Computed properties of ScIrSn (P-62m)

The starting structure is a calculated one, made by putting other elements into a structure from the Materials Project or the Crystallography Open Database and relaxing it with the learned potential PET-OMat.

Our DFT code relaxed the cell in r2SCAN, with our DFT code's soft PAW datasets, plane waves to 500 eV, Gaussian smearing of 0.1 eV. That geometry also served for the hybrid HSE06 (our DFT code). A copy was also relaxed with PBEsol (our DFT code).

Computing times, on virtual CPUs of a shared AMD EPYC server
Method | k-points | One run
r2SCAN (our DFT code) | 5×5×9 | 56 s on 1 CPU
r2SCAN (VASP) | 5×5×9 | not given
PBEsol (our DFT code) | 5×5×9 | 37 s on 1 CPU
r2SCAN+D3(BJ) (our DFT code) | 5×5×9 | 36 s on 1 CPU
HSE06 (our DFT code) | 5×5×9 | 70 s on 6 CPUs
One run is the wall time to compute the 9-atom cell from scratch, at fixed geometry with those k-points, plus any analysis of its bands, orbitals and charges, which differs between methods.

HSE06 tends to make a metal's bands too wide and its moments too large, so a GGA is often nearer to measurement. The density of states is a broadened average over interpolated bands, and can be 20% or more from the value at the Fermi level itself.

The crystal is hexagonal (P-62m). Its primitive cell in JSON:
{"lattice_angstrom": [[7.524, 0.0, 0.0], [-3.762, 6.516, 0.0], [0.0, 0.0, 3.4512]], "species": ["Sc", "Sc", "Sc", "Sn", "Sn", "Sn", "Ir", "Ir", "Ir"], "fractional": [[0.3942, 0.0, 0.0], [0.6058, 0.6058, 0.0], [0.0, 0.3942, 0.0], [0.7241, 0.0, 0.5], [0.2759, 0.2759, 0.5], [0.0, 0.7241, 0.5], [0.0, 0.0, 0.0], [0.3333, 0.6667, 0.5], [0.6667, 0.3333, 0.5]]}

Property | r2SCAN | HSE06 | PBEsol
Formation energy (eV/atom) | −0.874 | n/a | −0.826
Volume per atom (Å³) | 18.80 | n/a | 18.39
Bulk modulus (GPa) | n/a | n/a | 121
Density of states at E_F (states/eV per atom) | 0.50 | 0.39 | 0.56
Highest phonon at Γ (cm⁻¹) | n/a | n/a | 247

It has no band gap in r2SCAN, and the states at the Fermi level are mainly Sc d and Ir d. It has none in HSE06 either.

At 0 K, PBEsol finds no imaginary vibration at the zone centre.